Crystal record: Nb4Ru2Co3Pt3 (R-3m)

Nb4Ru2Co3Pt3 was derived from Nb2RuCo3 (R-3m; itself made from NbCo2 by substitution) by making a 2 + 2 superlattice of Co and Pt (0001) planes ({111} on the underlying cubic axes).

Method
PBEsol: plane-wave DFT (VASP), gave the structure
PET-OMat-S: machine-learned potential, relaxed for itself
r2SCAN: meta-GGA DFT (VASP), at the PBEsol geometry

Computing times, on virtual CPUs of a shared Intel Xeon server
Method | k-points | One run
PBEsol (VASP) | 7×7×7 | 18 min on 16 CPUs
r2SCAN (VASP) | 7×7×7 | 49 min on 16 CPUs
TASK (VASP) | 7×7×7 | 59 min on 16 CPUs
PET-OMat-S | n/a | under 1 s on 1 CPU
One run is the wall time to compute the 24-atom cell from scratch, at fixed geometry with those k-points, plus any analysis of its bands, orbitals and charges, which differs between methods.

A machine-learned potential finds that this structure, once disturbed, distorts and gains at least 77 meV per atom. The density of states is a broadened average over interpolated bands, and can be 20% or more from the value at the Fermi level itself. The spins were started parallel, and another order may lie lower.

Structure
{"space_group": "R-3m (No. 166, hexagonal axes)", "abc_angstrom": [4.994, 4.994, 48.837], "angles": [90, 90, 120], "sites": [["Pt", "18h", 0.3343, 0.1671, 0.044], ["Co", "18h", 0.5036, 0.0072, 0.1285], ["Nb", "6c", 0, 0, 0.4136], ["Nb", "6c", 0, 0, 0.3479], ["Nb", "6c", 0, 0, 0.0947], ["Nb", "6c", 0, 0, 0.1549], ["Ru", "6c", 0, 0, 0.2445], ["Ru", "3a", 0, 0, 0], ["Ru", "3b", 0, 0, 0.5]]}

Properties
Property | Method and value
Formation energy (eV/atom) | PBEsol gives −0.125, PET-OMat-S gives −0.131
Spin moment per atom (μB) | PBEsol gives 0.09, r2SCAN gives 0.54
Volume per atom (Å³) | PBEsol gives 14.65, PET-OMat-S gives 15.14
Density of states within 0.4 eV of E_F (states/eV per atom) | PBEsol gives 1.28, r2SCAN gives 1.04

It has no band gap in PBEsol, and the states at the Fermi level are mainly Co d and Nb d.

Stability
At 0 K, PET-OMat-S finds it unstable, with imaginary vibration at the zone centre (down to 91i cm⁻¹).